Relaxed structures: NbPt5Pd2

In NbPt5Pd2, one Nb atom in 5 was replaced by Mo or Ta. All runs used one cell of 40 atoms, in which the atoms and the lattice relaxed.

NbPt5Pd2 (I4/mmm), relaxed in r2SCAN+D3(BJ) (our DFT code):
{"group": "I4/mmm", "cell": {"a": 3.952, "c": 15.548}, "sites": [["Nb", "2a", 0, 0, 0], ["Pd", "4e", 0, 0, 0.2528], ["Pt", "2b", 0, 0, 0.5], ["Pt", "8g", 0, 0.5, 0.122]]}

NbPt5Pd2 (I4/mmm), relaxed in r2SCAN-L (VASP):
{"group": "I4/mmm", "cell": {"a": 4.002, "c": 15.741}, "sites": [["Nb", "2a", 0, 0, 0], ["Pd", "4e", 0, 0, 0.2528], ["Pt", "2b", 0, 0, 0.5], ["Pt", "8g", 0, 0.5, 0.1216]]}

NbPt5Pd2 (I4/mmm), relaxed in HSE06 (our DFT code):
{"group": "I4/mmm", "cell": {"a": 3.964, "c": 15.558}, "sites": [["Nb", "2a", 0, 0, 0], ["Pd", "4e", 0, 0, 0.2528], ["Pt", "2b", 0, 0, 0.5], ["Pt", "8g", 0, 0.5, 0.1211]]}

Mo substituting for Nb in NbPt5Pd2 (I4/mmm), 1 in 5, relaxed in r2SCAN (our DFT code):
{"group": "I4/m", "cell": {"a": 8.87, "c": 15.626}, "sites": [["Mo", "2a", 0, 0, 0], ["Nb", "8h", 0.0991, 0.3001, 0.5], ["Pd", "4e", 0, 0, 0.2536], ["Pd", "16i", 0.1008, 0.3005, 0.2472], ["Pt", "2b", 0, 0, 0.5], ["Pt", "8g", 0, 0.5, 0.1214], ["Pt", "8h", 0.0995, 0.2978, 0], ["Pt", "16i", 0.0991, 0.8009, 0.1215], ["Pt", "16i", 0.1004, 0.7998, 0.3785]]}

Mo substituting for Nb in NbPt5Pd2 (I4/mmm), 1 in 5, relaxed in PBEsol (our DFT code):
{"group": "I4/m", "cell": {"a": 8.806, "c": 15.549}, "sites": [["Mo", "2a", 0, 0, 0], ["Nb", "8h", 0.0991, 0.3001, 0.5], ["Pd", "4e", 0, 0, 0.2532], ["Pd", "16i", 0.1007, 0.3004, 0.2475], ["Pt", "2b", 0, 0, 0.5], ["Pt", "8g", 0, 0.5, 0.122], ["Pt", "8h", 0.0995, 0.298, 0], ["Pt", "16i", 0.0992, 0.8008, 0.122], ["Pt", "16i", 0.1004, 0.7998, 0.3779]]}

Mo substituting for Nb in NbPt5Pd2 (I4/mmm), 1 in 5, relaxed in r2SCAN+D3(BJ) (our DFT code):
{"group": "I4/m", "cell": {"a": 8.829, "c": 15.532}, "sites": [["Mo", "2a", 0, 0, 0], ["Nb", "8h", 0.0991, 0.3001, 0.5], ["Pd", "4e", 0, 0, 0.2534], ["Pd", "16i", 0.1008, 0.3005, 0.2475], ["Pt", "2b", 0, 0, 0.5], ["Pt", "8g", 0, 0.5, 0.1218], ["Pt", "8h", 0.0995, 0.2978, 0], ["Pt", "16i", 0.0992, 0.8008, 0.1219], ["Pt", "16i", 0.1004, 0.7998, 0.3781]]}

Mo substituting for Nb in NbPt5Pd2 (I4/mmm), 1 in 5, relaxed in r2SCAN-L (VASP):
{"group": "I4/m", "cell": {"a": 8.942, "c": 15.727}, "sites": [["Mo", "2a", 0, 0, 0], ["Nb", "8h", 0.0991, 0.3001, 0.5], ["Pd", "4e", 0, 0, 0.2533], ["Pd", "16i", 0.1008, 0.3005, 0.2474], ["Pt", "2b", 0, 0, 0.5], ["Pt", "8g", 0, 0.5, 0.1214], ["Pt", "8h", 0.0995, 0.298, 0], ["Pt", "16i", 0.0993, 0.8008, 0.1214], ["Pt", "16i", 0.1004, 0.7998, 0.3786]]}

Mo substituting for Nb in NbPt5Pd2 (I4/mmm), 1 in 5, relaxed in HSE06 (our DFT code):
{"group": "I4/m", "cell": {"a": 8.862, "c": 15.523}, "sites": [["Mo", "2a", 0, 0, 0], ["Nb", "8h", 0.0992, 0.3001, 0.5], ["Pd", "4e", 0, 0, 0.2536], ["Pd", "16i", 0.1009, 0.3006, 0.2475], ["Pt", "2b", 0, 0, 0.5], ["Pt", "8g", 0, 0.5, 0.1208], ["Pt", "8h", 0.0995, 0.2975, 0], ["Pt", "16i", 0.099, 0.801, 0.1209], ["Pt", "16i", 0.1004, 0.7997, 0.3791]]}

Ta substituting for Nb in NbPt5Pd2 (I4/mmm), 1 in 5, relaxed in r2SCAN (our DFT code):
{"group": "I4/m", "cell": {"a": 8.879, "c": 15.637}, "sites": [["Nb", "8h", 0.0996, 0.2999, 0.5], ["Pd", "4e", 0, 0, 0.2531], ["Pd", "16i", 0.0999, 0.2999, 0.247], ["Pt", "2b", 0, 0, 0.5], ["Pt", "8g", 0, 0.5, 0.1217], ["Pt", "8h", 0.1, 0.3, 0], ["Pt", "16i", 0.0998, 0.8004, 0.1215], ["Pt", "16i", 0.1002, 0.8, 0.3783], ["Ta", "2a", 0, 0, 0]]}

Ta substituting for Nb in NbPt5Pd2 (I4/mmm), 1 in 5, relaxed in PBEsol (our DFT code):
{"group": "I4/m", "cell": {"a": 8.816, "c": 15.556}, "sites": [["Nb", "8h", 0.0997, 0.2999, 0.5], ["Pd", "4e", 0, 0, 0.2527], ["Pd", "16i", 0.0999, 0.2999, 0.2473], ["Pt", "2b", 0, 0, 0.5], ["Pt", "8g", 0, 0.5, 0.1223], ["Pt", "8h", 0.1, 0.3002, 0], ["Pt", "16i", 0.0999, 0.8002, 0.1221], ["Pt", "16i", 0.1001, 0.8, 0.3777], ["Ta", "2a", 0, 0, 0]]}

Ta substituting for Nb in NbPt5Pd2 (I4/mmm), 1 in 5, relaxed in r2SCAN+D3(BJ) (our DFT code):
{"group": "I4/m", "cell": {"a": 8.837, "c": 15.545}, "sites": [["Nb", "8h", 0.0997, 0.2999, 0.5], ["Pd", "4e", 0, 0, 0.2529], ["Pd", "16i", 0.0999, 0.2999, 0.2472], ["Pt", "2b", 0, 0, 0.5], ["Pt", "8g", 0, 0.5, 0.1221], ["Pt", "8h", 0.1, 0.3, 0], ["Pt", "16i", 0.0998, 0.8003, 0.1218], ["Pt", "16i", 0.1002, 0.8, 0.378], ["Ta", "2a", 0, 0, 0]]}

Ta substituting for Nb in NbPt5Pd2 (I4/mmm), 1 in 5, relaxed in r2SCAN-L (VASP):
{"group": "I4/m", "cell": {"a": 8.95, "c": 15.738}, "sites": [["Nb", "8h", 0.0996, 0.2999, 0.5], ["Pd", "4e", 0, 0, 0.2529], ["Pd", "16i", 0.0999, 0.2999, 0.2472], ["Pt", "2b", 0, 0, 0.5], ["Pt", "8g", 0, 0.5, 0.1217], ["Pt", "8h", 0.1, 0.3002, 0], ["Pt", "16i", 0.0998, 0.8003, 0.1214], ["Pt", "16i", 0.1002, 0.8, 0.3784], ["Ta", "2a", 0, 0, 0]]}

Ta substituting for Nb in NbPt5Pd2 (I4/mmm), 1 in 5, relaxed in HSE06 (our DFT code):
{"group": "I4/m", "cell": {"a": 8.866, "c": 15.557}, "sites": [["Nb", "8h", 0.0996, 0.2999, 0.5], ["Pd", "4e", 0, 0, 0.2529], ["Pd", "16i", 0.0999, 0.2999, 0.2472], ["Pt", "2b", 0, 0, 0.5], ["Pt", "8g", 0, 0.5, 0.1212], ["Pt", "8h", 0.1, 0.3003, 0], ["Pt", "16i", 0.0999, 0.8001, 0.121], ["Pt", "16i", 0.1001, 0.8, 0.3788], ["Ta", "2a", 0, 0, 0]]}
